Relaxed structures from a DFT study of C on As's site in As2Se3 (C2/m)

They can include metastable forms and reference structures, such as a clean host or a free molecule. Learned potentials proposed many of the starting structures, and made any amorphous part.

A periodic cell (19 As, 1 C and 30 Se atoms, net moment 1 μB), relaxed in HSE06:
50
Lattice="-0.8078 0 9.4708 6.8407 -9.333 0.0162 6.8407 9.333 0.0162" pbc="T T T"
Se 5.019 -5.484 0.204
Se 5.061 1.806 0.214
Se 11.89 0.004 0.282
Se 4.913 -1.864 0.384
Se 5.067 5.615 0.361
As 9.597 -0.038 1.239
As 9.617 -3.72 1.348
As 2.695 -1.89 1.333
As 9.524 3.673 1.287
As 2.357 1.909 1.38
Se 7.02 -7.272 2.509
Se 7.097 3.637 2.598
Se 7.08 -3.614 2.653
Se 7.102 -0.013 2.658
Se 3.427 -3.809 3.119
Se 10.302 -1.832 3.209
Se 10.286 1.873 3.172
Se 3.256 -0.075 3.292
Se 3.316 3.759 3.279
Se 7.298 7.63 3.283
As 7.87 -5.548 3.969
As 8.054 -1.839 4.031
As 8.056 1.811 3.999
As 8.076 5.366 4.088
C 1.908 -0.973 4.214
As 4.816 -1.835 5.209
As 4.783 -5.592 5.381
As 11.701 -0.011 5.416
As 4.74 1.861 5.377
As 4.809 5.584 5.396
Se 2.417 -1.725 5.888
Se 9.462 -3.717 6.322
Se 9.487 0.001 6.311
Se 9.41 3.699 6.297
Se 2.556 1.903 6.383
Se 5.715 -0.054 6.635
Se 5.809 -7.437 6.702
Se 5.691 -3.631 6.662
Se 5.809 3.684 6.671
Se 5.8 7.451 6.756
As 10.19 1.79 8.099
As 3.267 -3.785 8.224
As 10.242 -1.963 8.168
As 3.389 3.639 8.189
As 3.274 0.132 8.258
Se 7.91 1.804 9.112
Se 7.925 -5.569 9.186
Se 7.935 -1.898 9.18
Se 0.956 0.062 9.234
Se 7.828 5.567 9.211

A periodic cell (19 As, 1 C and 30 Se atoms, charge -1), relaxed in HSE06:
50
Lattice="-0.8078 0 9.4708 6.8407 -9.333 0.0162 6.8407 9.333 0.0162" pbc="T T T"
Se 5.065 5.476 0.095
Se 5.079 -1.788 0.209
Se 5.053 -5.599 0.315
Se 11.839 -0.104 0.275
Se 5.079 1.91 0.319
As 9.481 -3.696 1.277
As 2.344 -1.913 1.291
As 9.682 0.158 1.437
As 2.79 1.928 1.373
As 9.694 3.564 1.5
Se 7.033 7.221 2.473
Se 7.263 -3.615 2.723
Se 7.049 3.649 2.744
Se 7.04 0.008 2.825
Se 10.571 1.822 2.997
Se 7.429 -7.667 3.155
Se 3.586 3.771 3.188
Se 10.356 -1.809 3.253
Se 3.374 -3.773 3.391
Se 3.319 0.012 3.49
As 7.909 5.568 4
As 8.144 -1.78 4.144
C 1.982 1.015 4.229
As 8.306 -5.425 4.273
As 7.48 1.858 4.33
As 5.15 1.855 5.211
As 4.736 -1.861 5.335
As 4.801 5.642 5.316
As 4.669 -5.574 5.384
As 11.532 0.034 5.435
Se 2.112 1.641 5.939
Se 9.407 -3.741 6.149
Se 2.577 -1.883 6.386
Se 9.323 0.018 6.37
Se 9.34 3.749 6.421
Se 5.81 -3.76 6.574
Se 5.775 -0.015 6.668
Se 5.763 3.732 6.732
Se 5.737 7.502 6.651
Se 5.634 -7.433 6.779
As 10.145 2.007 8.143
As 3.359 -3.635 8.238
As 10.08 -1.81 8.172
As 3.329 -0.148 8.188
As 3.454 3.671 8.215
Se 7.842 -1.992 9.142
Se 7.903 5.687 9.139
Se 7.874 -5.668 9.345
Se 1 -0.015 9.253
Se 7.882 1.929 9.305

A periodic cell (19 As, 1 C and 30 Se atoms, charge +1), relaxed in DD-RSH-CAM:
50
Lattice="-0.8078 0 9.4708 6.8407 -9.333 0.0162 6.8407 9.333 0.0162" pbc="T T T"
Se 11.889 0.004 0.219
Se 5.029 -5.637 0.305
Se 4.913 -1.882 0.345
Se 4.922 1.889 0.338
Se 5.033 5.647 0.3
As 2.63 -1.902 1.234
As 2.639 1.913 1.233
As 9.567 -3.715 1.339
As 9.501 0.002 1.346
As 9.563 3.724 1.345
Se 7.185 0 2.692
Se 7.18 -3.792 2.836
Se 7.176 3.793 2.845
Se 7.071 -7.744 3.034
Se 3.527 -3.669 3.144
Se 3.532 3.674 3.147
Se 7.067 7.767 3.056
C 1.183 0.01 3.197
Se 3.038 0.005 3.205
Se 10.311 -1.883 3.254
Se 10.308 1.888 3.256
As 8.091 -1.87 4.117
As 8.088 1.869 4.12
As 8.28 -5.558 4.249
As 8.283 5.556 4.26
As 4.796 -5.597 5.354
As 11.543 0.006 5.371
As 4.798 5.604 5.354
As 4.885 -1.848 5.482
As 4.884 1.853 5.479
Se 9.387 -3.778 6.234
Se 9.382 3.787 6.232
Se 2.629 -1.852 6.322
Se 9.36 0.003 6.311
Se 2.629 1.856 6.323
Se 5.683 -7.43 6.743
Se 5.816 -3.739 6.749
Se 5.816 3.743 6.747
Se 5.683 7.441 6.744
Se 5.826 0.001 6.877
As 3.323 -3.731 8.123
As 3.327 3.735 8.121
As 10.194 -1.843 8.218
As 3.311 0.004 8.168
As 10.19 1.847 8.225
Se 7.881 -5.53 9.136
Se 1.005 0.005 9.083
Se 7.878 5.534 9.137
Se 7.846 -1.848 9.285
Se 7.845 1.85 9.286

A periodic cell (19 As, 1 C and 30 Se atoms, net moment 1 μB), relaxed in DD-RSH-CAM:
50
Lattice="-0.8078 0 9.4708 6.8407 -9.333 0.0162 6.8407 9.333 0.0162" pbc="T T T"
Se 5.029 -5.494 0.194
Se 5.054 1.806 0.233
Se 11.903 0.009 0.273
Se 5.073 5.61 0.343
Se 4.934 -1.869 0.371
As 9.591 -0.037 1.244
As 9.607 -3.73 1.345
As 2.69 -1.894 1.325
As 9.52 3.685 1.295
As 2.373 1.903 1.384
Se 7.012 -7.285 2.503
Se 7.118 3.642 2.605
Se 7.089 -3.628 2.658
Se 7.119 -0.021 2.664
Se 3.439 -3.805 3.135
Se 10.307 -1.843 3.213
Se 10.296 1.874 3.18
Se 3.281 -0.074 3.299
Se 3.327 3.746 3.279
Se 7.301 7.654 3.274
As 7.872 -5.575 3.97
As 8.064 1.808 4.02
As 8.057 -1.851 4.053
As 8.084 5.384 4.104
C 1.905 -0.946 4.211
As 4.808 -1.834 5.223
As 4.777 -5.592 5.352
As 11.684 -0.015 5.397
As 4.74 1.864 5.371
As 4.81 5.584 5.384
Se 2.409 -1.714 5.878
Se 9.456 -3.732 6.32
Se 9.469 -0.003 6.306
Se 9.403 3.707 6.293
Se 2.55 1.904 6.376
Se 5.715 -0.052 6.644
Se 5.787 -7.43 6.698
Se 5.681 -3.642 6.663
Se 5.797 3.691 6.683
Se 5.794 7.453 6.751
As 10.192 1.801 8.103
As 3.277 -3.782 8.214
As 10.243 -1.944 8.162
As 3.285 0.131 8.246
As 3.386 3.643 8.189
Se 7.897 1.813 9.128
Se 7.907 -5.569 9.187
Se 7.922 -1.897 9.188
Se 0.955 0.047 9.227
Se 7.819 5.573 9.212

A periodic cell (19 As, 1 C and 30 Se atoms, charge -1), relaxed in DD-RSH-CAM:
50
Lattice="-0.8078 0 9.4708 6.8407 -9.333 0.0162 6.8407 9.333 0.0162" pbc="T T T"
Se 5.054 5.482 0.105
Se 5.045 -1.794 0.229
Se 11.851 -0.073 0.244
Se 5.051 -5.596 0.293
Se 5.065 1.899 0.311
As 9.475 -3.71 1.309
As 2.357 -1.909 1.286
As 2.766 1.903 1.329
As 9.684 0.159 1.446
As 9.687 3.585 1.513
Se 7.019 7.26 2.479
Se 7.245 -3.632 2.729
Se 7.091 0.012 2.845
Se 7.069 3.651 2.765
Se 10.636 1.839 3.001
Se 7.437 -7.71 3.184
Se 3.561 3.771 3.176
Se 3.366 -3.741 3.347
Se 10.374 -1.834 3.257
Se 3.348 0.014 3.462
As 7.898 5.611 4.003
As 8.163 -1.799 4.172
C 2.018 1.002 4.229
As 8.281 -5.446 4.272
As 7.593 1.867 4.347
As 5.204 1.859 5.227
As 4.776 5.658 5.313
As 4.64 -5.577 5.378
As 4.741 -1.875 5.35
As 11.5 0.037 5.399
Se 2.144 1.636 5.944
Se 9.388 -3.759 6.188
Se 9.292 0.007 6.347
Se 2.562 -1.868 6.37
Se 9.3 3.771 6.408
Se 5.788 -3.77 6.618
Se 5.726 7.507 6.637
Se 5.792 -0.023 6.689
Se 5.771 3.748 6.739
Se 5.621 -7.436 6.756
As 3.34 -3.649 8.21
As 10.075 -1.829 8.17
As 3.34 -0.136 8.18
As 10.146 1.981 8.154
As 3.435 3.685 8.196
Se 7.84 -1.962 9.169
Se 0.996 -0.002 9.22
Se 7.888 5.666 9.159
Se 7.866 -5.663 9.313
Se 7.88 1.907 9.328

A periodic cell (20 As and 30 Se atoms), relaxed in HSE06:
50
Lattice="-0.8078 0 9.4708 6.8407 -9.333 0.0162 6.8407 9.333 0.0162" pbc="T T T"
Se 5.02 -5.573 0.294
Se 4.984 -1.831 0.278
Se 11.856 -0.018 0.317
Se 4.961 1.87 0.264
Se 4.988 5.571 0.274
As 9.532 -3.724 1.328
As 2.694 -1.863 1.329
As 9.587 0.001 1.33
As 2.676 1.876 1.293
As 9.581 3.733 1.319
Se 7.115 -3.727 2.749
Se 7.112 0.018 2.739
Se 7.112 7.452 2.749
Se 7.11 -7.465 2.776
Se 7.133 3.721 2.751
Se 3.481 -3.74 3.188
Se 10.301 -1.857 3.199
Se 3.46 -0.002 3.182
Se 10.331 1.859 3.199
Se 3.459 3.738 3.171
As 8.106 -5.607 4.11
As 8.069 -1.862 4.066
As 1.252 -0.009 4.074
As 8.112 1.857 4.078
As 8.101 5.595 4.084
As 4.846 -5.595 5.428
As 4.792 -1.863 5.413
As 11.677 0.001 5.437
As 4.765 1.868 5.409
As 4.799 5.602 5.413
Se 2.545 1.872 6.245
Se 9.414 -3.711 6.285
Se 2.571 -1.875 6.28
Se 9.453 0.013 6.315
Se 9.461 3.717 6.31
Se 5.816 -7.466 6.748
Se 5.779 -3.712 6.769
Se 5.731 0.012 6.766
Se 5.746 3.729 6.765
Se 5.796 7.455 6.753
As 3.328 -3.723 8.187
As 10.175 -1.865 8.189
As 3.284 -0.006 8.173
As 10.178 1.872 8.171
As 3.303 3.746 8.163
Se 7.848 -5.593 9.212
Se 7.892 -1.854 9.198
Se 0.998 -0.006 9.204
Se 7.909 1.874 9.187
Se 7.88 5.592 9.216

A periodic cell (19 As, 1 C and 30 Se atoms, charge -1), relaxed in HSE06:
50
Lattice="-0.8078 0 9.4708 6.8407 -9.333 0.0162 6.8407 9.333 0.0162" pbc="T T T"
Se 5.068 -5.461 0.094
Se 5.081 1.783 0.215
Se 5.082 -1.91 0.32
Se 11.846 0.106 0.272
Se 5.065 5.602 0.312
As 2.352 1.914 1.287
As 9.483 3.684 1.271
As 2.786 -1.922 1.369
As 9.686 -0.15 1.441
As 9.699 -3.561 1.49
Se 7.041 -7.225 2.473
Se 7.263 3.623 2.721
Se 7.046 -3.645 2.751
Se 7.026 -0.012 2.83
Se 10.579 -1.82 2.99
Se 3.577 -3.776 3.181
Se 7.437 7.666 3.155
Se 10.355 1.802 3.254
Se 3.366 3.775 3.388
Se 3.315 -0.011 3.489
As 7.903 -5.573 4.007
As 8.143 1.782 4.14
C 1.981 -1.013 4.236
As 7.493 -1.858 4.337
As 8.306 5.42 4.287
As 5.124 -1.85 5.212
As 4.797 -5.657 5.319
As 4.731 1.864 5.337
As 11.527 -0.036 5.438
As 4.675 5.578 5.374
Se 2.097 -1.637 5.949
Se 9.408 3.744 6.15
Se 9.348 -3.759 6.42
Se 9.322 -0.011 6.375
Se 2.572 1.877 6.386
Se 5.806 3.765 6.581
Se 5.742 -7.506 6.656
Se 5.766 -3.739 6.716
Se 5.782 0.014 6.667
Se 5.638 7.437 6.784
As 10.148 -2.007 8.138
As 3.455 -3.661 8.207
As 3.331 0.144 8.186
As 10.083 1.813 8.176
As 3.36 3.63 8.244
Se 7.901 -5.689 9.133
Se 7.833 1.985 9.132
Se 1 0.02 9.25
Se 7.886 -1.924 9.308
Se 7.875 5.664 9.349

A periodic cell (19 As, 1 C and 30 Se atoms, net moment 1 μB), relaxed in r2SCAN+rVV10:
50
Lattice="-0.8078 0 9.4708 6.8407 -9.333 0.0162 6.8407 9.333 0.0162" pbc="T T T"
Se 5.037 5.494 0.217
Se 5.049 -1.801 0.269
Se 11.913 -0.005 0.301
Se 5.086 -5.61 0.378
Se 4.952 1.867 0.384
As 9.575 0.039 1.239
As 9.503 -3.68 1.284
As 2.685 1.892 1.314
As 9.59 3.73 1.342
As 2.345 -1.894 1.371
Se 6.982 7.322 2.53
Se 7.072 -3.642 2.588
Se 7.079 0.025 2.645
Se 7.06 3.64 2.644
Se 3.424 3.809 3.127
Se 10.275 -1.874 3.179
Se 10.297 1.841 3.207
Se 7.28 -7.678 3.266
Se 3.32 -3.734 3.258
Se 3.276 0.054 3.3
As 8.03 -1.806 4.004
As 8.034 1.857 4.038
As 7.856 5.591 3.97
As 8.058 -5.379 4.09
C 1.895 0.932 4.216
As 4.825 1.828 5.241
As 4.84 -5.58 5.397
As 4.774 -1.873 5.378
As 11.721 0.014 5.402
As 4.8 5.587 5.363
Se 2.391 1.707 5.897
Se 9.413 -3.713 6.296
Se 9.493 0.006 6.299
Se 9.475 3.735 6.318
Se 2.566 -1.902 6.361
Se 5.834 -3.689 6.715
Se 5.753 0.051 6.657
Se 5.726 3.637 6.676
Se 5.824 7.425 6.711
Se 5.83 -7.452 6.772
As 10.205 -1.805 8.111
As 3.392 -3.651 8.203
As 10.255 1.942 8.171
As 3.298 3.778 8.208
As 3.3 -0.127 8.251
Se 7.884 -1.808 9.099
Se 7.815 -5.586 9.177
Se 0.94 -0.038 9.188
Se 7.901 1.893 9.16
Se 7.882 5.557 9.162
